Relaxed structures: La3InC

The amount of S in La3InC was varied, by putting it in place of one C atom in cells of 40 and 20 atoms. In each cell the atoms and the lattice relaxed.

S substituting for C in La3InC (Pm-3m), 12.5% S, relaxed in PBEsol (VASP):
{"group": "Pm-3m", "cell": {"a": 10.412}, "sites": [["C", "1b", 0.5, 0.5, 0.5], ["C", "3c", 0, 0.5, 0.5], ["C", "3d", 0, 0, 0.5], ["In", "8g", 0.2497, 0.2497, 0.2497], ["La", "6e", 0, 0, 0.2646], ["La", "6f", 0.25, 0.5, 0.5], ["La", "12h", 0, 0.2518, 0.5], ["S", "1a", 0, 0, 0]]}

S substituting for C in La3InC (Pm-3m), 25% S, relaxed in PBEsol (VASP):
{"group": "Im-3m", "cell": {"a": 10.488}, "sites": [["C", "6b", 0, 0, 0.5], ["In", "8c", 0.25, 0.25, 0.25], ["La", "12d", 0, 0.25, 0.5], ["La", "12e", 0, 0, 0.2648], ["S", "2a", 0, 0, 0]]}
